Computed properties of NiIn2AlO6 (R3)

This crystal was built from VIn2AlO6 (R3) by replacing V by Ni.

Method
Structure relaxed by r2SCAN in the program VASP. Relaxed separately: PBEsol (Quantum ESPRESSO) and the machine-learned potential CHGNet 0.3.0.

Computing times, on virtual CPUs of a shared Intel Xeon server
Method | k-points | One run
r2SCAN (VASP) | 7×7×7 | not given
PBEsol (Quantum ESPRESSO) | 7×7×7 | 2.7 min on 8 CPUs
r2SCAN-L (VASP) | 7×7×7 | not given
CHGNet 0.3.0 | n/a | under 1 s on 1 CPU
One run is the wall time to compute the 10-atom cell from scratch, at fixed geometry with those k-points, plus any analysis of its bands, orbitals and charges, which differs between methods.

r2SCAN tends to overstate a metal's moments. r2SCAN often misses the gap of magnetic compounds like this one. The density of states is a broadened average over interpolated bands, and can be 20% or more from the value at the Fermi level itself. The spins were started parallel, and another order may lie lower.

Properties
Property | r2SCAN | PBEsol | CHGNet 0.3.0
Formation energy (eV/atom) | −1.943 | −1.716 | n/a
Spin moment per atom (μB) | 0.10 | 0.10 | n/a
Volume per atom (Å³) | 10.44 | 10.34 | 11.08
Bulk modulus (GPa) | n/a | n/a | 112
Density of states at E_F (states/eV per atom) | 0.38 | 0.38 | n/a

It has no band gap in r2SCAN, and the states at the Fermi level are mainly O p and Ni d. The hybrid HSE06 in the program VASP has no result, as it failed a test of convergence. PBEsol+DMFT in the program w2dynamics has no result, as its self-consistent loop didn't settle.

Stability
At 0 K, CHGNet 0.3.0 finds no imaginary vibration in a supercell of 80 atoms.

Structure
{"space_group": "R3 (No. 146, hexagonal axes)", "abc_angstrom": [5.187, 5.187, 13.436], "angles": [90, 90, 120], "sites": [["O", "9b", 0.326, 0.2737, 0.1198], ["O", "9b", 0.067, 0.3518, 0.2895], ["Al", "3a", 0, 0, 0.7176], ["Ni", "3a", 0, 0, 0.2147], ["In", "3a", 0, 0, 0.9977], ["In", "3a", 0, 0, 0.4981]]}